Relaxed structures: Ba3Lu4O9

Shear strain was applied to Ba3Lu4O9 between [11-20] and [1-100]. The strain is the decrease of the right angle between them, in hundredths of a radian. Only the atoms relaxed in the strained cells.

Ba3Lu4O9 (R32), +1.8% shear strain between [11-20] and [1-100], relaxed in r2SCAN:
16
Lattice="2.9529 -5.1686 0 3.0465 5.2226 0 -3.0153 -1.7589 8.2964" pbc="T T T"
O 2.7 0.037 0.009
Ba 3.046 5.215 0.002
Lu 2.982 -1.704 1.279
Ba 3.019 1.769 2.116
O 3.245 -3.379 2.741
O 1.411 -1.124 2.748
O 4.307 -0.638 2.745
Lu -0.005 -0.003 3.907
Lu 2.989 -1.708 4.39
O 0.279 1.663 5.547
O 1.297 -1.07 5.551
O -1.587 -0.62 5.555
Ba -0.035 -3.453 6.181
Lu 0.002 0.001 7.017
O -1.393 -4.586 8.292
O 1.615 -4.04 8.292

Ba3Lu4O9 (R32), +1.8% shear strain between [11-20] and [1-100], relaxed in PBEsol:
16
Lattice="2.9337 -5.135 0 3.0266 5.1886 0 -2.9956 -1.7474 8.2523" pbc="T T T"
Ba 0 -0.007 0.016
O 2.653 0.038 0.009
Lu 2.962 -1.693 1.273
Ba 3 1.758 2.098
O 3.256 -3.357 2.723
O 1.385 -1.145 2.73
O 4.263 -0.607 2.727
Lu -0.005 -0.003 3.884
Lu 2.969 -1.697 4.368
O 1.267 -1.097 5.519
O -1.595 -0.582 5.523
O 0.317 1.65 5.516
Ba -0.035 -3.43 6.156
Lu 0.003 0.001 6.978
O -1.37 -4.582 8.248
O 1.62 -3.987 8.248

Ba3Lu4O9 (R32), +3.6% shear strain between [11-20] and [1-100], relaxed in r2SCAN:
16
Lattice="2.9062 -5.1416 0 3.0932 5.2496 0 -3.0309 -1.7859 8.2964" pbc="T T T"
O 2.699 0.072 0.017
Lu 2.964 -1.676 1.279
Ba 3.039 1.807 2.115
O 3.229 -3.356 2.739
O 4.299 -0.606 2.747
O 1.398 -1.124 2.753
Lu -0.01 -0.005 3.907
Lu 2.977 -1.684 4.389
O 0.281 1.658 5.545
O 1.286 -1.066 5.551
O -1.593 -0.645 5.561
Ba -0.068 -3.443 6.18
Lu 0.005 0.002 7.018
O -1.434 -4.585 8.287
O 1.58 -4.009 8.288
Ba 0.063 3.449 8.288

Ba3Lu4O9 (R32), +3.6% shear strain between [11-20] and [1-100], relaxed in PBEsol:
16
Lattice="2.8872 -5.1081 0 3.0731 5.2154 0 -3.0111 -1.7742 8.2523" pbc="T T T"
O 2.652 0.075 0.018
Ba 3.073 5.201 0.015
Lu 2.945 -1.665 1.272
Ba 3.019 1.796 2.098
O 3.232 -3.336 2.72
O 1.375 -1.139 2.734
O 4.26 -0.582 2.727
Lu -0.011 -0.005 3.885
Lu 2.958 -1.673 4.368
O 1.254 -1.097 5.518
O -1.601 -0.603 5.528
O 0.325 1.645 5.513
Ba -0.069 -3.419 6.156
Lu 0.006 0.002 6.979
O -1.412 -4.579 8.243
O 1.587 -3.957 8.244

Ba3Lu4O9 (R32), +5.4% shear strain between [11-20] and [1-100], relaxed in r2SCAN:
16
Lattice="2.8594 -5.1146 0 3.14 5.2766 0 -3.0465 -1.8129 8.2964" pbc="T T T"
O 2.698 0.109 0.025
Lu 2.947 -1.648 1.278
Ba 3.06 1.844 2.116
O 3.202 -3.334 2.736
O 4.297 -0.583 2.748
O 1.389 -1.114 2.755
Lu -0.015 -0.007 3.908
Lu 2.965 -1.66 4.389
O 1.269 -1.071 5.548
O 0.295 1.652 5.541
O -1.602 -0.66 5.565
Ba -0.103 -3.432 6.18
Lu 0.008 0.003 7.018
O -1.475 -4.583 8.282
O 1.548 -3.978 8.285
Ba 0.094 3.442 8.293

Ba3Lu4O9 (R32), +5.4% shear strain between [11-20] and [1-100], relaxed in PBEsol:
16
Lattice="2.8408 -5.0813 0 3.1195 5.2422 0 -3.0266 -1.8011 8.2523" pbc="T T T"
O 2.65 0.109 0.026
Lu 2.927 -1.637 1.273
Ba 3.04 1.834 2.097
O 3.22 -3.311 2.723
O 1.36 -1.144 2.742
O 4.248 -0.548 2.734
Lu -0.016 -0.006 3.885
Lu 2.948 -1.649 4.367
O 1.245 -1.093 5.521
O -1.606 -0.63 5.537
O 0.327 1.641 5.515
Ba -0.102 -3.408 6.154
Lu 0.008 0.003 6.98
O -1.451 -4.576 8.238
O 1.552 -3.924 8.24
Ba 0.094 3.419 8.239
